Crystal record: TaVMoS6 (P3m1)

This crystal was derived from WTiMoS6 (P3m1; itself made from MoS2 by substitution) by replacing W by Ta, then replacing Ti by V.

We optimised the atoms and lattice with plane-wave rVV10 in our DFT code, keeping the symmetry. We then ran the hybrid HSE06+D3(BJ) (VASP) on the result. For comparison we relaxed it with r2SCAN+D3(BJ) (our DFT code).

Computing times, on virtual CPUs of a shared AMD EPYC server
Method | k-points | One run
rVV10 (our DFT code) | 11×11×2 | 61 s on 1 CPU
r2SCAN+D3(BJ) (our DFT code) | 11×11×2 | 85 s on 1 CPU
mBEEF (VASP) | 11×11×2 | not given
HSE06+D3(BJ) (VASP) | 10×10×2 | not given
One run is the wall time to compute the 9-atom cell from scratch, at fixed geometry with those k-points, plus any analysis of its bands, orbitals and charges, which differs between methods. HSE06+D3(BJ) (VASP) takes its exact exchange from every second k-point along each axis.

The formation energy's elemental references include the S8 molecule. HSE06+D3(BJ) tends to make a metal's bands too wide and its moments too large, so a GGA is often nearer to measurement. The density of states is a broadened average over interpolated bands, and can be 20% or more from the value at the Fermi level itself. Bulk TaVMoS6 was computed with parallel spins. At its relaxed geometry under rVV10, the lower of two antiparallel starts ends within 15 meV per magnetic atom, so the true order is left open. The geometry comes from the rVV10 functional, which tends to make lattice constants too large, by up to about 3%.

The crystal is trigonal (P3m1). Its primitive cell in POSCAR format:
TaVMoS6
1.0
3.2712 0 0
-1.6356 2.833 0
0 0 18.185
S V Mo Ta
6 1 1 1
Direct
0 0 0.5801
0 0 0.7566
0.6667 0.3333 0.92
0.6667 0.3333 0.0826
0.3333 0.6667 0.2453
0.3333 0.6667 0.4164
0 0 0.0015
0.6667 0.3333 0.3309
0.3333 0.6667 0.6685

Property | rVV10 | HSE06+D3(BJ) | r2SCAN+D3(BJ)
Formation energy (eV/atom) | −1.026 | n/a | n/a
Spin moment per atom (μB) | 0.10 | 0.11 | 0.17
Volume per atom (Å³) | 18.73 | n/a | n/a
Bulk modulus (GPa) | 54 | n/a | n/a
Density of states at E_F (states/eV per atom) | 0.44 | 0.20 | 0.29

It has no band gap in rVV10, and the states at the Fermi level are mainly Ta d and V d. It has none in HSE06+D3(BJ) either.

At 0 K, rVV10 finds no imaginary vibration at the zone centre.